Relaxed structures: Ag13In3

One point defect at a time was put into Ag13In3: In-on-Ag antisite (site 4 of 7); Ag vacancy (site 5 of 7). The perfect cell has 32 atoms. Its lattice was held, and the atoms relaxed.

Ag13In3 (Amm2), relaxed in r2SCAN+rVV10:
{"group": "Amm2", "cell": {"a": 8.318, "b": 8.119, "c": 8.427}, "sites": [["Ag", "2a", 0, 0, 0.001], ["Ag", "2a", 0, 0, 0.4933], ["Ag", "2b", 0.5, 0, 0.997], ["Ag", "4c", 0.248, 0, 0.2415], ["Ag", "4d", 0, 0.2454, 0.2459], ["Ag", "4e", 0.5, 0.2481, 0.7414], ["Ag", "8f", 0.2477, 0.2489, 0.4961], ["In", "2b", 0.5, 0, 0.4811], ["In", "4c", 0.2433, 0, 0.7519]]}

A neutral In-on-Ag antisite (site 4 of 7) in Ag13In3 (Amm2), 32-atom cell, relaxed in r2SCAN:
32
Lattice="0 -8.1791 0 8.3727 0 0 0 0 8.4834" pbc="T T T"
In 2.032 0 2.015
Ag 8.346 -6.151 2.085
Ag 4.198 -6.122 2.056
In 2.042 -4.09 2.138
In 6.318 -4.09 2.136
Ag 4.198 -2.057 2.056
Ag 8.346 -2.028 2.085
Ag 6.293 0 2.053
In 4.242 0 4.127
Ag 2.08 -6.134 4.222
Ag 6.304 -6.13 4.215
Ag 0.003 -4.09 4.247
Ag 4.185 -4.09 4.217
Ag 2.08 -2.045 4.222
Ag 6.304 -2.049 4.215
Ag 8.364 0 4.194
Ag 0 -6.088 6.327
Ag 4.19 -6.144 6.295
Ag 2.084 -4.09 6.289
Ag 6.294 -4.09 6.292
Ag 0 -2.091 6.327
Ag 4.19 -2.036 6.295
In 2.041 0 6.367
In 6.345 0 6.388
In 4.198 -4.09 8.326
Ag 2.077 -6.106 8.425
Ag 6.296 -6.128 8.449
Ag 8.37 -4.09 8.429
Ag 2.077 -2.073 8.425
Ag 6.296 -2.051 8.449
Ag 4.194 0 8.447
Ag 8.349 0 8.467

A neutral In-on-Ag antisite (site 4 of 7) in Ag13In3 (Amm2), 32-atom cell, relaxed in PBEsol:
32
Lattice="0 -8.0869 0 8.2697 0 0 0 0 8.39" pbc="T T T"
Ag 4.144 -6.047 2.031
Ag 4.144 -2.04 2.031
In 2.007 0 1.99
Ag 6.214 0 2.029
Ag 8.243 -6.082 2.064
In 2.014 -4.043 2.118
In 6.243 -4.043 2.117
Ag 8.243 -2.005 2.064
In 4.196 0 4.075
Ag 8.259 0 4.148
Ag 2.057 -6.071 4.176
Ag 6.227 -6.062 4.17
Ag 0.005 -4.043 4.199
Ag 4.134 -4.043 4.172
Ag 2.057 -2.016 4.176
Ag 6.227 -2.025 4.17
Ag 4.138 -6.084 6.221
Ag 2.061 -4.043 6.218
Ag 6.214 -4.043 6.223
Ag 4.138 -2.003 6.221
Ag 0.001 -6.02 6.259
Ag 0.001 -2.067 6.259
In 2.011 0 6.301
In 6.27 0 6.321
In 4.145 -4.043 8.223
Ag 2.052 -6.034 8.332
Ag 8.266 -4.043 8.339
Ag 2.052 -2.053 8.332
Ag 6.215 -6.055 8.357
Ag 6.215 -2.032 8.357
Ag 4.143 0 8.357
Ag 8.246 0 8.375

A neutral In-on-Ag antisite (site 4 of 7) in Ag13In3 (Amm2), 32-atom cell, relaxed in r2SCAN+rVV10:
32
Lattice="0 -8.1192 0 8.3183 0 0 0 0 8.4271" pbc="T T T"
Ag 4.17 -6.077 2.044
Ag 4.17 -2.042 2.044
In 2.02 0 2.003
Ag 6.252 0 2.039
Ag 8.293 -6.106 2.071
In 2.03 -4.06 2.122
In 6.277 -4.06 2.12
Ag 8.293 -2.013 2.071
In 4.215 0 4.102
Ag 2.067 -6.09 4.193
Ag 6.263 -6.085 4.186
Ag 0.003 -4.06 4.216
Ag 4.158 -4.06 4.189
Ag 2.067 -2.029 4.193
Ag 6.263 -2.034 4.186
Ag 8.309 0 4.167
Ag 2.071 -4.06 6.248
Ag 4.162 -6.099 6.254
Ag 0.001 -6.045 6.285
Ag 6.252 -4.06 6.251
Ag 0.001 -2.074 6.285
Ag 4.162 -2.02 6.254
In 2.028 0 6.324
In 6.302 0 6.344
In 4.17 -4.06 8.274
Ag 2.064 -6.062 8.369
Ag 6.254 -6.082 8.393
Ag 8.315 -4.06 8.374
Ag 2.064 -2.057 8.369
Ag 6.254 -2.037 8.393
Ag 4.167 0 8.392
Ag 8.295 0 8.409

A neutral Ag vacancy (site 5 of 7) in Ag13In3 (Amm2), 32-atom cell, relaxed in r2SCAN:
31
Lattice="0 -8.1791 0 8.3727 0 0 0 0 8.4834" pbc="T T T"
Ag 0 -8.122 0.044
Ag 4.186 -6.113 2.047
Ag 2.032 -8.131 2.055
Ag 6.34 -8.131 2.055
In 1.931 -4.204 2.125
In 6.441 -4.204 2.125
Ag 4.186 -2.105 2.054
Ag 0 -2.008 2.083
In 4.186 0 4.05
Ag 0 -8.149 4.155
Ag 2.074 -6.142 4.22
Ag 6.299 -6.142 4.22
Ag 4.186 -4.084 4.202
Ag 2.07 -2.039 4.173
Ag 6.303 -2.039 4.173
Ag 0 -4.109 4.26
Ag 0 -6.101 6.326
Ag 4.186 -6.132 6.302
Ag 2.077 -4.073 6.297
Ag 6.296 -4.073 6.297
Ag 0 -2.075 6.321
Ag 4.186 -2.022 6.28
In 2.032 -8.176 6.377
In 6.341 -8.176 6.377
Ag 2.077 -6.125 8.443
Ag 6.296 -6.125 8.443
Ag 0 -4.111 8.419
In 4.186 -4.059 8.355
Ag 2.058 -2.035 8.473
Ag 6.315 -2.035 8.473
Ag 4.186 -0.009 8.482

A neutral Ag vacancy (site 5 of 7) in Ag13In3 (Amm2), 32-atom cell, relaxed in PBEsol:
31
Lattice="0 -8.0869 0 8.2697 0 0 0 0 8.39" pbc="T T T"
Ag 0 -8.032 0.042
Ag 4.135 -0.009 0.003
Ag 2.01 -8.036 2.032
Ag 6.26 -8.036 2.032
Ag 4.135 -6.031 2.018
Ag 4.135 -2.092 2.026
In 1.901 -4.159 2.108
In 6.368 -4.159 2.108
Ag 0 -1.986 2.062
In 4.135 0 3.988
Ag 0 -8.056 4.113
Ag 2.044 -2.012 4.128
Ag 6.225 -2.012 4.128
Ag 2.05 -6.076 4.179
Ag 6.22 -6.076 4.179
Ag 0 -4.059 4.219
Ag 4.135 -4.04 4.158
Ag 4.135 -6.078 6.228
Ag 2.057 -4.026 6.226
Ag 6.213 -4.026 6.226
Ag 4.135 -1.987 6.205
Ag 0 -6.032 6.259
Ag 0 -2.05 6.255
In 2.003 0 6.314
In 6.266 0 6.314
In 4.135 -4.015 8.247
Ag 2.052 -6.051 8.348
Ag 6.217 -6.051 8.348
Ag 0 -4.06 8.325
Ag 2.033 -2.018 8.382
Ag 6.237 -2.018 8.382

A neutral Ag vacancy (site 5 of 7) in Ag13In3 (Amm2), 32-atom cell, relaxed in r2SCAN+rVV10:
31
Lattice="0 -8.1192 0 8.3183 0 0 0 0 8.4271" pbc="T T T"
Ag 0 -8.06 0.043
Ag 2.017 -8.066 2.042
Ag 6.301 -8.066 2.042
Ag 4.159 -6.067 2.035
Ag 4.159 -2.088 2.042
In 1.918 -4.174 2.11
In 6.4 -4.174 2.11
Ag 0 -1.995 2.069
In 4.159 0 4.025
Ag 0 -8.086 4.126
Ag 2.057 -2.024 4.144
Ag 6.262 -2.024 4.144
Ag 2.06 -6.097 4.191
Ag 6.258 -6.097 4.191
Ag 0 -4.08 4.229
Ag 4.159 -4.055 4.174
Ag 4.159 -2.007 6.24
Ag 0 -6.057 6.283
Ag 4.159 -6.09 6.261
Ag 2.064 -4.043 6.255
Ag 6.254 -4.043 6.255
Ag 0 -2.059 6.28
In 2.02 0.001 6.334
In 6.299 0.001 6.334
In 4.159 -4.03 8.302
Ag 2.064 -6.08 8.386
Ag 6.255 -6.08 8.386
Ag 0 -4.083 8.365
Ag 2.045 -2.022 8.418
Ag 6.273 -2.022 8.418
Ag 4.159 -0.01 8.426
